Sc3AgAl2 (P4/mmm)

This crystal was derived from Sc3CuAl2 (P4/mmm) by replacing Cu by Ag.

The geometry is from r2SCAN (our DFT code, 500 eV cutoff) under symmetry constraints. Values from the hybrid HSE06 (our DFT code), PBEsol (our DFT code) and the machine-learned potential SevenNet-l3i5 follow a separate relaxation.

Computing times, on virtual CPUs of a shared AMD EPYC server
Method | k-points | One run
r2SCAN (our DFT code) | 13×13×4 | 55 s on 1 CPU
PBEsol (our DFT code) | 13×13×4 | 39 s on 1 CPU
r2SCAN-L (VASP) | 13×13×4 | not given
r2SCAN+rVV10 (our DFT code) | 13×13×4 | 33 s on 1 CPU
HSE06 (our DFT code) | 12×12×4 | 40 s on 8 CPUs
HISS (our DFT code) | 12×12×4 | 38 s on 8 CPUs
SevenNet-l3i5 | n/a | under 1 s on 1 CPU
One run is the wall time to compute the 6-atom cell from scratch, at fixed geometry with those k-points, plus any analysis of its bands, orbitals and charges, which differs between methods.

HSE06 tends to make a metal's bands too wide and its moments too large, so a GGA is often nearer to measurement. The density of states is a broadened average over interpolated bands, and can be 20% or more from the value at the Fermi level itself.

The crystal is tetragonal (P4/mmm). Its primitive cell in POSCAR format:
Sc3AgAl2
1.0
3.2649 0 0
0 3.2649 0
0 0 11.0052
Al Sc Ag
2 3 1
Direct
0.5 0.5 0.1682
0.5 0.5 0.8318
0 0 0
0 0 0.3325
0 0 0.6675
0.5 0.5 0.5

Formation energy (eV/atom): r2SCAN gives −0.422, HSE06 gives −0.425, PBEsol gives −0.412, SevenNet-l3i5 gives −0.426
Volume per atom (Å³): r2SCAN gives 19.55, HSE06 gives 19.66, PBEsol gives 19.07, SevenNet-l3i5 gives 19.74
Bulk modulus (GPa): HSE06 gives 82, PBEsol gives 84, SevenNet-l3i5 gives 74
Density of states at E_F (states/eV per atom): r2SCAN gives 0.59, HSE06 gives 0.48, PBEsol gives 0.66
Shear modulus (GPa): HSE06 gives 41, PBEsol gives 37, SevenNet-l3i5 gives 16
Debye temperature from elasticity (K): HSE06 gives 386, PBEsol gives 365, SevenNet-l3i5 gives 244
Highest phonon at Γ (cm⁻¹): r2SCAN gives 291, HSE06 gives 287, PBEsol gives 289, SevenNet-l3i5 gives 260

It has no band gap in r2SCAN, and the states at the Fermi level are mainly Sc d. It has none in HSE06 or HISS either. With 17×17×5 k-points in place of 13×13×4, r2SCAN gives a density of states at E_F of 0.64 states/eV per atom.

At 0 K, r2SCAN finds no imaginary vibration at the zone centre.